Relaxed structures: LuPdSn

One point defect at a time was put into LuPdSn: Pd vacancy (next to 3 Lu and 6 Sn); Sn vacancy; Lu interstitial. The perfect cell has 27 atoms. Its lattice was held, and the atoms relaxed.

LuPdSn (P31m), relaxed in r2SCAN:
{"group": "P31m", "cell": {"a": 7.503, "c": 3.84}, "sites": [["Lu", "3c", 0, 0.598, 0.9999], ["Pd", "1a", 0, 0, 0.0004], ["Pd", "2b", "1/3", "2/3", 0.4996], ["Sn", "3c", 0, 0.2633, 0.5002]]}

A neutral Pd vacancy (next to 3 Lu and 6 Sn) in LuPdSn (P31m), 27-atom cell, relaxed in r2SCAN:
{"group": "R3m", "cell": {"a": 12.996, "c": 11.52}, "sites": [["Lu", "9b", 0.1982, 0.3963, 0.9999], ["Lu", "9b", 0.1995, 0.3989, 0.6687], ["Lu", "9b", 0.1995, 0.399, 0.3311], ["Pd", "3a", 0, 0, 0.0046], ["Pd", "3a", 0, 0, 0.6623], ["Pd", "18c", 0.0017, 0.3346, 0.5002], ["Sn", "9b", 0.0865, 0.1729, 0.8331], ["Sn", "9b", 0.0865, 0.173, 0.492], ["Sn", "9b", 0.0866, 0.1733, 0.1747]]}

A neutral Pd vacancy (next to 3 Lu and 6 Sn) in LuPdSn (P31m), 27-atom cell, relaxed in PBEsol:
{"group": "R3m", "cell": {"a": 12.91, "c": 11.407}, "sites": [["Lu", "9b", 0.1964, 0.3928, 0.0006], ["Lu", "9b", 0.1994, 0.3988, 0.6688], ["Lu", "9b", 0.1999, 0.3998, 0.3304], ["Pd", "3a", 0, 0, 0.0057], ["Pd", "3a", 0, 0, 0.66], ["Pd", "18c", 0.0017, 0.3347, 0.5002], ["Sn", "9b", 0.086, 0.1719, 0.178], ["Sn", "9b", 0.0861, 0.1722, 0.8325], ["Sn", "9b", 0.0866, 0.1732, 0.4895]]}

A neutral Sn vacancy in LuPdSn (P31m), 27-atom cell, relaxed in r2SCAN:
26
Lattice="3.7517 -6.4981 -3.8398 -7.5034 0 -3.8398 3.7517 6.4981 -3.8398" pbc="T T T"
Lu 3.067 0 -7.767
Lu -1.546 -2.593 -7.672
Pd -0.06 0 -7.679
Lu -1.546 2.593 -7.672
Sn 5.529 0 -5.861
Pd 3.752 -2.17 -5.82
Sn 1.006 -1.682 -5.787
Sn 1.006 1.682 -5.787
Pd 3.752 2.17 -5.82
Sn -2.805 -4.792 -5.742
Pd -0.072 -4.252 -5.749
Pd -3.758 -2.178 -5.71
Sn -1.981 0 -5.665
Pd -3.758 2.178 -5.71
Pd -0.072 4.252 -5.749
Sn -2.805 4.792 -5.742
Lu 2.243 -3.891 -3.881
Pd -7.45 0 -3.893
Lu 2.243 3.891 -3.881
Lu -1.504 -2.549 -3.796
Lu -4.427 0 -3.762
Pd 0.075 0 -3.795
Lu 3.081 0 -3.83
Lu -1.504 2.549 -3.796
Sn 1.004 -1.716 -1.914
Sn 1.004 1.716 -1.914

A neutral Sn vacancy in LuPdSn (P31m), 27-atom cell, relaxed in PBEsol:
26
Lattice="3.7267 -6.4549 -3.8024 -7.4535 0 -3.8024 3.7267 6.4549 -3.8024" pbc="T T T"
Lu 3.057 0 -7.691
Lu -1.528 -2.579 -7.6
Pd -0.047 0 -7.606
Lu -1.528 2.579 -7.6
Pd 3.728 -2.152 -5.757
Sn 5.496 0 -5.792
Pd 3.728 2.152 -5.757
Sn -2.783 -4.765 -5.7
Pd -0.07 -4.223 -5.69
Pd -3.726 -2.164 -5.662
Sn 0.996 -1.663 -5.715
Sn 0.996 1.663 -5.715
Pd -3.726 2.164 -5.662
Pd -0.07 4.223 -5.69
Sn -2.783 4.765 -5.7
Sn -1.961 0 -5.623
Lu 2.222 -3.872 -3.849
Lu -1.506 -2.54 -3.753
Lu 3.058 0 -3.79
Lu -1.506 2.54 -3.753
Lu 2.222 3.872 -3.849
Lu -4.382 0 -3.728
Pd 0.04 0 -3.734
Sn 1.005 -1.712 -1.896
Sn 1.005 1.712 -1.896
Pd 0.028 0 -0.073

A neutral Lu interstitial in LuPdSn (P31m), 27-atom cell, relaxed in r2SCAN:
{"group": "R3", "cell": {"a": 12.996, "c": 11.52}, "sites": [["Lu", "3a", 0, 0, 0.3256], ["Lu", "9b", 0.1694, 0.7512, 0.0024], ["Lu", "9b", 0.1935, 0.7371, 0.3324], ["Lu", "9b", 0.198, 0.7405, 0.6533], ["Pd", "3a", 0, 0, 0.0983], ["Pd", "3a", 0, 0, 0.5518], ["Pd", "3a", 0, 0, 0.8228], ["Pd", "9b", 0.0011, 0.6637, 0.4969], ["Pd", "9b", 0.006, 0.3358, 0.6608], ["Sn", "9b", 0.0799, 0.2286, 0.1757], ["Sn", "9b", 0.0814, 0.2384, 0.8233], ["Sn", "9b", 0.0819, 0.2347, 0.4887]]}

A neutral Lu interstitial in LuPdSn (P31m), 27-atom cell, relaxed in PBEsol:
{"group": "R3", "cell": {"a": 12.91, "c": 11.407}, "sites": [["Lu", "3a", 0, 0, 0.6625], ["Lu", "9b", 0.1697, 0.7497, 0.3372], ["Lu", "9b", 0.1925, 0.7377, 0.6683], ["Lu", "9b", 0.1963, 0.7397, 0.9894], ["Pd", "3a", 0, 0, 0.1592], ["Pd", "3a", 0, 0, 0.4335], ["Pd", "3a", 0, 0, 0.8905], ["Pd", "9b", 0.0008, 0.664, 0.8324], ["Pd", "9b", 0.0055, 0.3362, 0.9969], ["Sn", "9b", 0.0789, 0.2289, 0.5095], ["Sn", "9b", 0.081, 0.2342, 0.8259], ["Sn", "9b", 0.0811, 0.238, 0.159]]}
